Relaxed structures: NaLiTi2O4

Biaxial strain was applied to NaLiTi2O4 in the (001) plane. Positive strain is tensile. Indices refer to the conventional cell of the ordered crystal (C2/m). The atoms and the rest of the lattice relaxed, so that the only stress is the imposed one.

NaLiTi2O4 (C2/m), -2% biaxial strain in the (001) plane, relaxed in PBEsol (VASP):
{"group": "C2/m", "cell": {"a": 10.392, "b": 2.862, "c": 5.122, "beta": 98.66}, "sites": [["Li", "2a", 0, 0, 0], ["Na", "2d", 0, 0.5, 0.5], ["O", "4i", 0.1328, 0.5, 0.8909], ["O", "4i", 0.1419, 0, 0.3779], ["Ti", "4i", 0.2486, 0, 0.756]]}

NaLiTi2O4 (C2/m), -1% biaxial strain in the (001) plane, relaxed in PBEsol (VASP):
{"group": "C2/m", "cell": {"a": 10.498, "b": 2.891, "c": 5.095, "beta": 98.64}, "sites": [["Li", "2a", 0, 0, 0], ["Na", "2d", 0, 0.5, 0.5], ["O", "4i", 0.1341, 0.5, 0.8895], ["O", "4i", 0.1422, 0, 0.3767], ["Ti", "4i", 0.2486, 0, 0.7553]]}

NaLiTi2O4 (C2/m), +1% biaxial strain in the (001) plane, relaxed in PBEsol (VASP):
{"group": "C2/m", "cell": {"a": 10.71, "b": 2.95, "c": 5.052, "beta": 98.88}, "sites": [["Li", "2a", 0, 0, 0], ["Na", "2d", 0, 0.5, 0.5], ["O", "4i", 0.137, 0.5, 0.8865], ["O", "4i", 0.1428, 0, 0.3736], ["Ti", "4i", 0.2489, 0, 0.7534]]}

NaLiTi2O4 (C2/m), +2% biaxial strain in the (001) plane, relaxed in PBEsol (VASP):
{"group": "C2/m", "cell": {"a": 10.816, "b": 2.979, "c": 5.033, "beta": 99.15}, "sites": [["Li", "2a", 0, 0, 0], ["Na", "2d", 0, 0.5, 0.5], ["O", "4i", 0.1387, 0.5, 0.8847], ["O", "4i", 0.1429, 0, 0.3713], ["Ti", "4i", 0.249, 0, 0.7521]]}

NaLiTi2O4 (C2/m), +2% biaxial strain in the (001) plane, other dimensions held, relaxed in PBEsol (VASP):
{"group": "C2/m", "cell": {"a": 10.816, "b": 2.979, "c": 5.075, "beta": 98.89}, "sites": [["Li", "2a", 0, 0, 0], ["Na", "2d", 0, 0.5, 0.5], ["O", "4i", 0.1386, 0.5, 0.8861], ["O", "4i", 0.1437, 0, 0.3736], ["Ti", "4i", 0.2491, 0, 0.7531]]}
